Computed properties of YNbPd (I4mm)

The starting structure is that of Hf2Pd (I4/mmm), with Hf replaced by equal parts of Y and Nb in one ordered arrangement.

PBEsol: plane-wave DFT (VASP), gave the structure
PET-OMat-S: machine-learned potential, relaxed for itself

Computing times, on virtual CPUs of a shared server
Method | k-points | One run
PBEsol (VASP) | 11×11×11 | 64 s on 1 CPU
PET-OMat-S | n/a | under 1 s on 1 CPU
One run is the wall time to compute the 3-atom cell from scratch, at fixed geometry with those k-points, plus any analysis of its bands, orbitals and charges, which differs between methods.

The density of states is a broadened average over interpolated bands, and can be 20% or more from the value at the Fermi level itself. The Fermi velocity is from interpolated bands, which at times puts it 10 to 20% too low.

The crystal is tetragonal (I4mm). Its primitive cell in fractional coordinates:
a, b, c = 3.228, 3.228, 6.193 Å; α, β, γ = 105.11°, 105.11°, 90°
Y 0.3347 0.3347 0.6693
Nb 0.6445 0.6445 0.289
Pd 0.0208 0.0208 0.0416

Property | Method and value
Formation energy (eV/atom) | PBEsol gives −0.176, PET-OMat-S gives −0.198
Volume per atom (Å³) | PBEsol gives 20.00, PET-OMat-S gives 20.89
Bulk modulus (GPa) | PBEsol gives 90, PET-OMat-S gives 95
Density of states at E_F (states/eV per atom) | PBEsol gives 0.90
Shear modulus (GPa) | PBEsol gives 36, PET-OMat-S gives 37
Debye temperature from elasticity (K) | PBEsol gives 261, PET-OMat-S gives 267
Highest phonon at Γ (cm⁻¹) | PBEsol gives 201, PET-OMat-S gives 190
Mean Fermi velocity (10⁵ m/s) | PBEsol gives 2.6

It has no band gap in PBEsol.

At 0 K, PBEsol finds no imaginary vibration at the zone centre.